Relaxed structures: Pb5SSe2Te2

In Pb5SSe2Te2, one Te atom in 6 (site 1 of 2) was replaced by As or Sb. All runs used one cell of 30 atoms, in which the atoms and the lattice relaxed.

Pb5SSe2Te2 (Cm), relaxed in PBEsol:
{"group": "Cm", "cell": {"a": 7.59, "b": 4.381, "c": 18.063, "beta": 98.09}, "sites": [["Pb", "2a", 0.0018, 0, 0.0054], ["Pb", "2a", 0.0956, 0.5, 0.7865], ["Pb", "2a", 0.198, 0, 0.5937], ["Pb", "2a", 0.3054, 0.5, 0.4166], ["Pb", "2a", 0.3993, 0, 0.1975], ["S", "2a", 0.0015, 0.5, 0.5048], ["Se", "2a", 0.2005, 0.5, 0.1015], ["Se", "2a", 0.397, 0.5, 0.6909], ["Te", "2a", 0.1022, 0, 0.307], ["Te", "2a", 0.2988, 0, 0.8962]]}

As substituting for Te (site 1 of 2) in Pb5SSe2Te2 (Cm), 1 in 6, relaxed in PBEsol:
30
Lattice="-6.5453 3.7498 0.0089 6.5706 3.7935 -0.0177 -2.1542 -1.2437 -17.6903" pbc="T T T"
Te -6.511 3.768 -15.864
Te -2.14 3.784 -15.877
Te 2.231 3.8 -15.882
Pb -2.15 1.266 -13.914
Pb 2.22 1.284 -13.922
Pb 0.046 5.046 -13.919
Se -4.343 2.512 -12.205
Se 0.042 2.525 -12.214
Se 4.407 2.553 -12.223
Pb -2.15 3.778 -10.472
Pb -6.525 3.758 -10.421
Pb 2.216 3.793 -10.439
S -2.166 1.258 -8.9
S 2.205 1.274 -8.909
S 0.045 5.045 -8.909
Pb -4.208 2.59 -7.244
Pb -0.13 2.599 -7.244
Pb -2.161 6.117 -7.244
Te -6.534 3.755 -5.423
As -2.162 3.771 -5.428
Te 2.209 3.786 -5.441
Pb -2.171 1.407 -3.621
Pb -4.214 4.946 -3.621
Pb -0.111 4.955 -3.62
Se -4.383 2.489 -1.825
Se 0.036 2.505 -1.836
Se 4.386 2.558 -1.845
Pb -2.173 3.765 -0.157
Pb 2.197 3.782 -0.167
Pb -6.544 3.747 -0.149

Sb substituting for Te (site 1 of 2) in Pb5SSe2Te2 (Cm), 1 in 6, relaxed in PBEsol:
30
Lattice="-6.5653 3.7686 0.0054 6.5843 3.8014 -0.0108 -2.1728 -1.2544 -17.7786" pbc="T T T"
Te -6.544 3.779 -15.93
Te -2.16 3.792 -15.942
Te 2.22 3.803 -15.941
Pb -2.168 1.263 -13.983
Pb 2.211 1.282 -13.988
Pb 0.03 5.057 -13.985
Se -4.369 2.517 -12.282
Se 0.033 2.528 -12.287
Se 4.407 2.555 -12.293
Pb -6.554 3.772 -10.52
Pb -2.172 3.785 -10.531
Pb 2.21 3.799 -10.53
S -2.179 1.281 -8.984
S -4.345 5.032 -8.984
S 0.017 5.049 -8.992
Pb -4.304 2.555 -7.351
Pb -0.057 2.56 -7.356
Pb -2.176 6.23 -7.356
Te 0.005 0.004 -5.459
Te 2.207 3.793 -5.465
Sb -2.171 3.786 -5.449
Pb -2.182 1.319 -3.567
Pb -4.313 5.01 -3.567
Pb -0.036 5.019 -3.56
Se -4.374 2.514 -1.791
Se 0.01 2.526 -1.802
Se -2.172 6.304 -1.802
Pb -6.566 3.764 -0.117
Pb -2.177 3.783 -0.133
Pb 2.197 3.792 -0.127
